Relaxed structures: Pb2SSe

One point defect at a time was put into Pb2SSe: S vacancy; Se-on-Pb antisite (next to 1 S and 5 Se); Cu interstitial. The perfect cell has 32 atoms. Its lattice was held, and the atoms relaxed.

Pb2SSe (P4/nmm), relaxed in rev-vdW-DF2 (VASP):
{"group": "P4/nmm", "origin": 2, "cell": {"a": 4.289, "c": 12.154}, "sites": [["Pb", "2c", 0.25, 0.25, 0.3794], ["Pb", "2c", 0.25, 0.25, 0.8696], ["S", "2c", 0.25, 0.25, 0.6232], ["Se", "2c", 0.25, 0.25, 0.1258]]}

A neutral S vacancy in Pb2SSe (P4/nmm), 32-atom cell, relaxed in rev-vdW-DF2 (VASP):
{"group": "I4mm", "cell": {"a": 8.578, "c": 24.308}, "sites": [["Pb", "2a", 0, 0, 0.2051], ["Pb", "2a", 0, 0, 0.4328], ["Pb", "2a", 0, 0, 0.6901], ["Pb", "2a", 0, 0, 0.9382], ["Pb", "4b", 0, 0.5, 0.1898], ["Pb", "4b", 0, 0.5, 0.4351], ["Pb", "8c", 0.2488, 0.2488, 0.0598], ["Pb", "8c", 0.2499, 0.2499, 0.3144], ["S", "2a", 0, 0, 0.8118], ["S", "4b", 0, 0.5, 0.3127], ["S", "8c", 0.2498, 0.2498, 0.4359], ["Se", "2a", 0, 0, 0.0628], ["Se", "2a", 0, 0, 0.5565], ["Se", "4b", 0, 0.5, 0.0615], ["Se", "8c", 0.2485, 0.2485, 0.1877]]}

A neutral Se-on-Pb antisite (next to 1 S and 5 Se) in Pb2SSe (P4/nmm), 32-atom cell, relaxed in rev-vdW-DF2 (VASP):
32
Lattice="0 0 -8.5779 8.5779 0 0 -4.2889 -12.1542 -4.2889" pbc="T T T"
Pb 0.036 -10.506 -11.813
Pb 4.287 -10.519 -11.791
Se -2.051 -10.752 -9.639
Se 2.172 -10.626 -9.639
Pb -2.119 -7.603 -9.639
Pb 2.13 -7.535 -9.639
S 6.605 -4.847 -9.639
S 2.174 -4.551 -9.639
Se 4.352 -1.479 -7.676
Pb 0.036 -10.506 -7.465
Pb 4.287 -10.519 -7.488
S 0.047 -7.567 -7.497
S 4.337 -7.545 -7.493
Pb -0.057 -4.659 -7.546
Pb 4.284 -4.633 -7.501
Se -0.099 -1.519 -7.494
Se -2.124 -10.629 -5.35
Se 2.23 -10.423 -5.35
Pb -2.166 -7.539 -5.35
Pb 2.161 -7.516 -5.35
S 6.464 -4.555 -5.35
S 2.322 -4.488 -5.35
Pb 1.883 -1.605 -5.35
Pb 6.4 -1.589 -5.35
S 0.047 -7.567 -3.203
S 4.337 -7.545 -3.208
Pb -0.057 -4.659 -3.155
Pb 4.284 -4.633 -3.199
Se -0.099 -1.519 -3.207
Se 4.352 -1.479 -3.024
Pb 1.916 -1.587 -1.061
Se 5.818 -1.613 -1.061

A neutral Cu interstitial in Pb2SSe (P4/nmm), 32-atom cell, relaxed in rev-vdW-DF2 (VASP):
{"group": "I-4m2", "cell": {"a": 8.578, "c": 24.308}, "sites": [["Cu", "2c", 0, 0.5, 0.25], ["Pb", "8i", 0, 0.2302, 0.3227], ["Pb", "8i", 0, 0.2435, 0.8148], ["Pb", "8i", 0, 0.2506, 0.06], ["Pb", "8i", 0, 0.2552, 0.5599], ["S", "8i", 0, 0.2495, 0.9388], ["S", "8i", 0, 0.2498, 0.4408], ["Se", "8i", 0, 0.26, 0.1888], ["Se", "8i", 0, 0.2603, 0.6879]]}
